Relaxed structures: NiSbTe

Films of NiSbTe were cut with (001) or (110) faces. Each has the bulk's composition, and bare surfaces. The in-plane lattice was held at the bulk's, and all atoms relaxed.

NiSbTe (P213), relaxed in PBEsol:
{"group": "P2_13", "cell": {"a": 6.265}, "sites": [["Ni", "4a", 0.0001, 0.4999, 0.5001], ["Sb", "4a", 0.1341, 0.8659, 0.3659], ["Te", "4a", 0.1325, 0.6325, 0.8675]]}

NiSbTe (P213), relaxed in r2SCAN+rVV10:
{"group": "P2_13", "cell": {"a": 6.312}, "sites": [["Ni", "4a", 0.0009, 0.0009, 0.0009], ["Sb", "4a", 0.1322, 0.8678, 0.3678], ["Te", "4a", 0.1308, 0.6308, 0.8692]]}

The (001) surface of NiSbTe (P213), 9.4 Å film, relaxed in r2SCAN:
18
Lattice="6.343 0 0 0 6.343 0 0 0 20.945" pbc="T T F"
Te 4.1 4.306 6.524
Sb 5.337 1.222 6.593
Ni 6.286 3.356 7.546
Ni 3.241 0.16 7.568
Sb 2.36 2.538 7.97
Te 0.828 5.736 7.966
Te 5.503 2.324 9.71
Sb 4.035 5.481 9.743
Ni 0.017 0.002 10.48
Ni 3.188 3.169 10.465
Te 2.331 0.847 11.235
Sb 0.864 4.033 11.202
Sb 5.531 0.633 12.975
Te 3.999 3.778 12.979
Ni 0.069 3.012 13.377
Ni 3.114 6.158 13.399
Sb 2.165 1.949 14.352
Te 0.928 5.208 14.421

The (001) surface of NiSbTe (P213), 9.4 Å film, relaxed in PBEsol:
18
Lattice="6.2647 0 0 0 6.2647 0 0 0 20.945" pbc="T T F"
Sb 5.252 1.26 6.634
Te 4.075 4.316 6.587
Ni 3.191 0.199 7.62
Ni 6.215 3.37 7.599
Sb 2.317 2.544 8.029
Te 0.827 5.704 8.023
Te 5.418 2.275 9.706
Sb 3.997 5.399 9.749
Ni 0.022 0.008 10.469
Ni 3.154 3.124 10.476
Te 2.285 0.857 11.239
Sb 0.864 3.998 11.196
Sb 5.449 0.589 12.916
Te 3.96 3.693 12.922
Ni 0.058 2.933 13.325
Ni 3.082 6.027 13.346
Sb 2.12 1.873 14.311
Te 0.942 5.081 14.358

The (001) surface of NiSbTe (P213), 9.4 Å film, relaxed in r2SCAN+rVV10:
18
Lattice="6.3116 0 0 0 6.3116 0 0 0 20.945" pbc="T T F"
Te 4.079 4.286 6.531
Sb 5.313 1.213 6.596
Ni 3.224 0.158 7.577
Ni 6.255 3.341 7.555
Sb 2.346 2.524 7.983
Te 0.824 5.706 7.982
Te 5.473 2.31 9.71
Sb 4.017 5.453 9.744
Ni 0.017 0.004 10.479
Ni 3.173 3.152 10.466
Te 2.317 0.845 11.235
Sb 0.861 4.015 11.201
Sb 5.502 0.632 12.962
Te 3.98 3.761 12.963
Ni 0.068 2.998 13.368
Ni 3.099 6.126 13.39
Sb 2.157 1.943 14.349
Te 0.923 5.182 14.414

The (110) surface of NiSbTe (P213), 8.9 Å film, relaxed in r2SCAN:
24
Lattice="6.343 0 0 0 8.9704 0 0 0 21.6991" pbc="T T F"
Sb 3.001 4.367 6.674
Te 5.568 5.524 7.454
Sb 1.013 7.891 7.587
Ni 3.181 6.609 7.806
Ni 2.956 2.296 7.929
Te 3.978 0 8.415
Te 0.552 2.217 8.432
Ni 6.252 4.487 9.744
Ni 6.299 8.909 9.709
Sb 3.929 3.416 9.853
Te 2.204 5.665 9.863
Sb 2.297 0.035 10.813
Sb 5.468 6.693 10.886
Te 5.376 1.063 11.837
Sb 0.757 3.312 11.847
Ni 3.081 2.241 11.955
Ni 3.127 6.79 11.991
Te 3.723 4.511 13.267
Te 0.806 6.728 13.284
Ni 6.127 4.432 13.77
Ni 0.01 0.118 13.894
Sb 4.185 7.808 14.113
Te 2.396 1.204 14.245
Sb 6.172 2.361 15.025

The (110) surface of NiSbTe (P213), 8.9 Å film, relaxed in PBEsol:
24
Lattice="6.2647 0 0 0 8.8596 0 0 0 21.6991" pbc="T T F"
Sb 2.914 4.298 6.73
Te 5.523 5.431 7.476
Sb 1.021 7.824 7.634
Ni 3.173 6.522 7.827
Ni 2.915 2.213 7.946
Te 3.969 8.841 8.427
Te 0.524 2.195 8.47
Ni 6.176 4.431 9.747
Ni 6.209 8.804 9.735
Sb 3.882 3.356 9.857
Te 2.16 5.605 9.864
Sb 2.254 0.038 10.826
Sb 5.387 6.606 10.873
Te 5.292 1.04 11.835
Sb 0.75 3.289 11.842
Ni 3.043 2.213 11.953
Ni 3.076 6.7 11.965
Te 3.656 4.45 13.229
Te 0.836 6.664 13.272
Ni 6.047 4.432 13.753
Ni 0.041 0.123 13.872
Sb 4.154 7.68 14.065
Te 2.391 1.214 14.223
Sb 6.047 2.346 14.97

The (110) surface of NiSbTe (P213), 8.9 Å film, relaxed in r2SCAN+rVV10:
24
Lattice="6.3116 0 0 0 8.926 0 0 0 21.6991" pbc="T T F"
Sb 2.973 4.346 6.681
Te 5.547 5.492 7.461
Sb 1.007 7.861 7.588
Ni 3.171 6.578 7.811
Ni 2.944 2.278 7.932
Te 0.546 2.208 8.44
Te 3.965 8.924 8.424
Ni 6.223 4.465 9.747
Ni 6.266 8.866 9.714
Sb 3.91 3.395 9.856
Te 2.193 5.64 9.864
Sb 2.282 0.035 10.817
Sb 5.438 6.659 10.882
Te 5.348 1.055 11.836
Sb 0.754 3.299 11.843
Ni 3.067 2.23 11.952
Ni 3.11 6.755 11.985
Te 3.702 4.486 13.259
Te 0.81 6.696 13.275
Ni 6.1 4.417 13.767
Ni 0.015 0.116 13.888
Sb 4.162 7.76 14.111
Te 2.391 1.203 14.238
Sb 6.129 2.349 15.018
